Relaxed structures: BeZnTe2

A uniaxial stress strained BeZnTe2 along [001]. Positive strain is tensile. The atoms and the rest of the lattice relaxed, so that the only stress is the imposed one.

BeZnTe2 (Pmn21), -2.4% uniaxial strain along [001], relaxed in r2SCAN (our DFT code):
{"group": "Pmn2_1", "cell": {"a": 4.188, "b": 8.403, "c": 5.741}, "sites": [["Be", "2a", 0, 0.617, 0.9982], ["Te", "2a", 0, 0.3888, 0.7323], ["Te", "2a", 0, 0.8624, 0.7712], ["Zn", "2a", 0, 0.1341, 0]]}

BeZnTe2 (Pmn21), -2.4% uniaxial strain along [001], relaxed in PBEsol (our DFT code):
{"group": "Pmn2_1", "cell": {"a": 4.152, "b": 8.332, "c": 5.691}, "sites": [["Be", "2a", 0, 0.6167, 0.9989], ["Te", "2a", 0, 0.3895, 0.7314], ["Te", "2a", 0, 0.862, 0.772], ["Zn", "2a", 0, 0.1345, 0.9995]]}

BeZnTe2 (Pmn21), -2.4% uniaxial strain along [001], relaxed in vdW-DF2 (VASP):
{"group": "Pmn2_1", "cell": {"a": 4.314, "b": 8.672, "c": 5.916}, "sites": [["Be", "2a", 0, 0.6152, 0.996], ["Te", "2a", 0, 0.3918, 0.7284], ["Te", "2a", 0, 0.86, 0.776], ["Zn", "2a", 0, 0.1366, 0.0013]]}

BeZnTe2 (Pmn21), -1.2% uniaxial strain along [001], relaxed in r2SCAN (our DFT code):
{"group": "Pmn2_1", "cell": {"a": 4.171, "b": 8.37, "c": 5.812}, "sites": [["Be", "2a", 0, 0.6169, 0.9982], ["Te", "2a", 0, 0.3888, 0.7324], ["Te", "2a", 0, 0.8625, 0.771], ["Zn", "2a", 0, 0.1342, 0.0001]]}

BeZnTe2 (Pmn21), -1.2% uniaxial strain along [001], relaxed in PBEsol (our DFT code):
{"group": "Pmn2_1", "cell": {"a": 4.134, "b": 8.298, "c": 5.761}, "sites": [["Be", "2a", 0, 0.6166, 0.9988], ["Te", "2a", 0, 0.3894, 0.7315], ["Te", "2a", 0, 0.8621, 0.7718], ["Zn", "2a", 0, 0.1346, 0.9996]]}

BeZnTe2 (Pmn21), -1.2% uniaxial strain along [001], relaxed in vdW-DF2 (VASP):
{"group": "Pmn2_1", "cell": {"a": 4.297, "b": 8.638, "c": 5.989}, "sites": [["Be", "2a", 0, 0.6152, 0.996], ["Te", "2a", 0, 0.3917, 0.7286], ["Te", "2a", 0, 0.8599, 0.7758], ["Zn", "2a", 0, 0.1366, 0.0013]]}

BeZnTe2 (Pmn21), +1.2% uniaxial strain along [001], relaxed in r2SCAN (our DFT code):
{"group": "Pmn2_1", "cell": {"a": 4.139, "b": 8.307, "c": 5.953}, "sites": [["Be", "2a", 0, 0.6168, 0.9979], ["Te", "2a", 0, 0.3886, 0.7327], ["Te", "2a", 0, 0.8626, 0.7708], ["Zn", "2a", 0, 0.1342, 0.0004]]}

BeZnTe2 (Pmn21), +1.2% uniaxial strain along [001], relaxed in PBEsol (our DFT code):
{"group": "Pmn2_1", "cell": {"a": 4.102, "b": 8.234, "c": 5.901}, "sites": [["Be", "2a", 0, 0.6164, 0.9985], ["Te", "2a", 0, 0.3893, 0.7318], ["Te", "2a", 0, 0.8621, 0.7715], ["Zn", "2a", 0, 0.1347, 0.9999]]}

BeZnTe2 (Pmn21), +1.2% uniaxial strain along [001], relaxed in vdW-DF2 (VASP):
{"group": "Pmn2_1", "cell": {"a": 4.265, "b": 8.575, "c": 6.134}, "sites": [["Be", "2a", 0, 0.6151, 0.9959], ["Te", "2a", 0, 0.3916, 0.7288], ["Te", "2a", 0, 0.86, 0.7755], ["Zn", "2a", 0, 0.1365, 0.0016]]}

BeZnTe2 (Pmn21), +2.4% uniaxial strain along [001], relaxed in r2SCAN (our DFT code):
{"group": "Pmn2_1", "cell": {"a": 4.124, "b": 8.278, "c": 6.024}, "sites": [["Be", "2a", 0, 0.6168, 0.9978], ["Te", "2a", 0, 0.3885, 0.7327], ["Te", "2a", 0, 0.8626, 0.7707], ["Zn", "2a", 0, 0.1343, 0.0005]]}

BeZnTe2 (Pmn21), +2.4% uniaxial strain along [001], relaxed in PBEsol (our DFT code):
{"group": "Pmn2_1", "cell": {"a": 4.087, "b": 8.204, "c": 5.971}, "sites": [["Be", "2a", 0, 0.6164, 0.9984], ["Te", "2a", 0, 0.3892, 0.7318], ["Te", "2a", 0, 0.8622, 0.7714], ["Zn", "2a", 0, 0.1347, 0.0001]]}

BeZnTe2 (Pmn21), +2.4% uniaxial strain along [001], relaxed in vdW-DF2 (VASP):
{"group": "Pmn2_1", "cell": {"a": 4.25, "b": 8.545, "c": 6.207}, "sites": [["Be", "2a", 0, 0.6151, 0.996], ["Te", "2a", 0, 0.3914, 0.7289], ["Te", "2a", 0, 0.86, 0.7753], ["Zn", "2a", 0, 0.1363, 0.0015]]}

BeZnTe2 (Pmn21), +2.4% uniaxial strain along [001], other dimensions held, relaxed in r2SCAN (our DFT code):
{"group": "Pmn2_1", "cell": {"a": 4.155, "b": 8.338, "c": 6.024}, "sites": [["Be", "2a", 0, 0.6169, 0.9975], ["Te", "2a", 0, 0.3883, 0.7329], ["Te", "2a", 0, 0.8627, 0.7704], ["Zn", "2a", 0, 0.1341, 0.0008]]}

BeZnTe2 (Pmn21), +2.4% uniaxial strain along [001], other dimensions held, relaxed in PBEsol (our DFT code):
{"group": "Pmn2_1", "cell": {"a": 4.118, "b": 8.265, "c": 5.971}, "sites": [["Be", "2a", 0, 0.6165, 0.9981], ["Te", "2a", 0, 0.389, 0.7321], ["Te", "2a", 0, 0.8622, 0.7712], ["Zn", "2a", 0, 0.1345, 0.0003]]}

BeZnTe2 (Pmn21), +2.4% uniaxial strain along [001], other dimensions held, relaxed in vdW-DF2 (VASP):
{"group": "Pmn2_1", "cell": {"a": 4.281, "b": 8.605, "c": 6.207}, "sites": [["Be", "2a", 0, 0.6151, 0.9953], ["Te", "2a", 0, 0.3914, 0.7289], ["Te", "2a", 0, 0.86, 0.7753], ["Zn", "2a", 0, 0.1365, 0.0021]]}
